Relaxed structures: Ag2HgSnS3Te

In Ag2HgSnS3Te, a fraction x of the Ag atoms was replaced by Li. Every composition used one cell of 8 atoms with 2 of these sites, and the atoms and the lattice relaxed.

Ag2HgSnS3Te (Cm), relaxed in PBEsol (VASP):
{"group": "Cm", "cell": {"a": 8.439, "b": 8.176, "c": 7.268, "beta": 124.58}, "sites": [["Ag", "4b", 0.4928, 0.2858, 0.9986], ["Hg", "2a", 0.0198, 0.5, 0.5301], ["S", "2a", 0.1469, 0, 0.2941], ["S", "4b", 0.1388, 0.2394, 0.7807], ["Sn", "2a", 0.0317, 0, 0.534], ["Te", "2a", 0.1361, 0.5, 0.2436]]}

Ag2HgSnS3Te (Cm), relaxed in SG4 (VASP):
{"group": "Cm", "cell": {"a": 8.426, "b": 8.132, "c": 7.263, "beta": 124.44}, "sites": [["Ag", "4b", 0.4882, 0.2913, 0.998], ["Hg", "2a", 0.0274, 0.5, 0.531], ["S", "2a", 0.1526, 0, 0.2997], ["S", "4b", 0.1359, 0.2392, 0.7806], ["Sn", "2a", 0.032, 0, 0.5334], ["Te", "2a", 0.1372, 0.5, 0.239]]}

Ag2HgSnS3Te (Cm), relaxed in r2SCAN (GPAW):
{"group": "Cm", "cell": {"a": 8.5, "b": 8.232, "c": 7.391, "beta": 124.28}, "sites": [["Ag", "4b", 0.4919, 0.2885, 0.9999], ["Hg", "2a", 0.0221, 0.5, 0.5266], ["S", "2a", 0.1492, 0, 0.3037], ["S", "4b", 0.1347, 0.2367, 0.7742], ["Sn", "2a", 0.0317, 0, 0.5349], ["Te", "2a", 0.1414, 0.5, 0.2468]]}

Ag2HgSnS3Te (Cm), relaxed in SOGGA11-X (VASP):
{"group": "Cm", "cell": {"a": 8.546, "b": 8.363, "c": 7.492, "beta": 124.01}, "sites": [["Ag", "4b", 0.0002, 0.2226, 0.0021], ["Hg", "2a", 0.0071, 0.5, 0.5212], ["S", "2a", 0.1424, 0, 0.3045], ["S", "4b", 0.1343, 0.2349, 0.7645], ["Sn", "2a", 0.0321, 0, 0.5379], ["Te", "2a", 0.147, 0.5, 0.2637]]}

Ag2HgSnS3Te (Cm), relaxed in HSE06 (VASP):
{"group": "Cm", "cell": {"a": 8.482, "b": 8.27, "c": 7.412, "beta": 124.2}, "sites": [["Ag", "4b", 0.4979, 0.2806, 0.0007], ["Hg", "2a", 0.0106, 0.5, 0.5232], ["S", "2a", 0.1437, 0, 0.3017], ["S", "4b", 0.136, 0.2368, 0.7697], ["Sn", "2a", 0.032, 0, 0.5371], ["Te", "2a", 0.1434, 0.5, 0.2576]]}

Ag2HgSnS3Te (Cm), relaxed in LDA (SIESTA):
{"group": "Cm", "cell": {"a": 8.376, "b": 8.057, "c": 7.247, "beta": 124.63}, "sites": [["Ag", "4b", 0.4844, 0.2985, 0.9954], ["Hg", "2a", 0.0378, 0.5, 0.5398], ["S", "2a", 0.1606, 0, 0.3023], ["S", "4b", 0.1341, 0.2394, 0.7835], ["Sn", "2a", 0.0304, 0, 0.5279], ["Te", "2a", 0.1318, 0.5, 0.2325]]}

LiAgHgSnS3Te (P1), relaxed in SG4 (VASP):
8
Lattice="4.1972 -4.0774 0.0344 4.1516 4.0306 -0.0275 -4.1051 -0.0219 5.8938" pbc="T T T"
Ag 4.104 2.234 0.03
Te 4.297 -0.134 1.404
S 0.02 0.051 1.721
Sn -1.932 0.014 3.133
Hg 2.166 0.019 3.152
S 2.099 -2.125 4.632
S 2.158 2.138 4.625
Li 0.045 -2.455 5.847

LiAgHgSnS3Te (P1), relaxed in r2SCAN (GPAW):
8
Lattice="4.2226 -4.1209 0.0155 4.2106 4.1084 -0.008 -4.1462 -0.0109 5.9742" pbc="T T T"
Ag 4.174 2.286 0.032
Te 4.355 -0.086 1.469
S -0.023 0.067 1.751
Sn -1.956 0.009 3.191
Hg 2.164 0.016 3.167
S 2.109 -2.172 4.661
S 2.216 2.187 4.66
Li 0.049 -2.398 5.95

LiAgHgSnS3Te (P1), relaxed in SOGGA11-X (VASP):
8
Lattice="4.2353 -4.1519 0.0087 4.2361 4.1525 0.0087 -4.1581 -0.0003 6.016" pbc="T T T"
Ag 4.221 2.29 0.063
Te 4.378 -0.1 1.529
S -0.046 0.097 1.771
Sn -1.965 0.019 3.222
Hg 2.141 0.03 3.182
S 2.108 -2.193 4.662
S 2.272 2.224 4.666
Li 0.069 -2.367 5.995

LiAgHgSnS3Te (P1), relaxed in HSE06 (VASP):
8
Lattice="4.2144 -4.1117 0.013 4.2012 4.098 -0.0085 -4.1398 -0.0086 5.9923" pbc="T T T"
Ag 4.184 2.265 0.041
Te 4.331 -0.101 1.494
S -0.029 0.076 1.758
Sn -1.956 0.015 3.199
Hg 2.132 0.02 3.179
S 2.107 -2.16 4.658
S 2.225 2.181 4.655
Li 0.06 -2.38 5.962

LiAgHgSnS3Te (P1), relaxed in LDA (SIESTA):
8
Lattice="4.1831 -4.0588 0.0383 4.129 4.0031 -0.0394 -4.0927 -0.0294 5.8267" pbc="T T T"
Ag 4.087 2.238 0.006
Te 4.246 -0.153 1.353
S 0.063 0.067 1.685
Sn -1.924 0.009 3.063
Hg 2.16 -0.007 3.166
S 2.071 -2.122 4.608
S 2.145 2.116 4.585
Li 0.029 -2.471 5.77

Li2HgSnS3Te (Cm), relaxed in SG4 (VASP):
{"group": "Cm", "cell": {"a": 8.338, "b": 8.098, "c": 7.073, "beta": 125.49}, "sites": [["Hg", "2a", 0.0181, 0.5, 0.5364], ["Li", "4b", 0.4955, 0.2853, 0.9959], ["S", "2a", 0.14, 0, 0.2846], ["S", "4b", 0.1456, 0.236, 0.7908], ["Sn", "2a", 0.0293, 0, 0.5312], ["Te", "2a", 0.128, 0.5, 0.2348]]}

Li2HgSnS3Te (Cm), relaxed in r2SCAN (GPAW):
{"group": "Cm", "cell": {"a": 8.401, "b": 8.204, "c": 7.153, "beta": 125.26}, "sites": [["Hg", "2a", 0.0145, 0.5, 0.5313], ["Li", "4b", 0.4973, 0.2828, 0.998], ["S", "2a", 0.1361, 0, 0.2849], ["S", "4b", 0.1443, 0.2343, 0.7866], ["Sn", "2a", 0.0303, 0, 0.5338], ["Te", "2a", 0.1336, 0.5, 0.2411]]}

Li2HgSnS3Te (Cm), relaxed in HSE06 (VASP):
{"group": "Cm", "cell": {"a": 8.376, "b": 8.168, "c": 7.142, "beta": 125.2}, "sites": [["Hg", "2a", 0.0134, 0.5, 0.5321], ["Li", "4b", 0.498, 0.2823, 0.998], ["S", "2a", 0.1363, 0, 0.285], ["S", "4b", 0.1444, 0.235, 0.7858], ["Sn", "2a", 0.0301, 0, 0.5336], ["Te", "2a", 0.133, 0.5, 0.242]]}

Li2HgSnS3Te (Cm), relaxed in LDA (SIESTA):
{"group": "Cm", "cell": {"a": 8.315, "b": 8.072, "c": 6.967, "beta": 125.99}, "sites": [["Hg", "2a", 0.0218, 0.5, 0.5448], ["Li", "4b", 0.4944, 0.2847, 0.9944], ["S", "2a", 0.1415, 0, 0.278], ["S", "4b", 0.1484, 0.2362, 0.7971], ["Sn", "2a", 0.0271, 0, 0.5258], ["Te", "2a", 0.1217, 0.5, 0.2286]]}
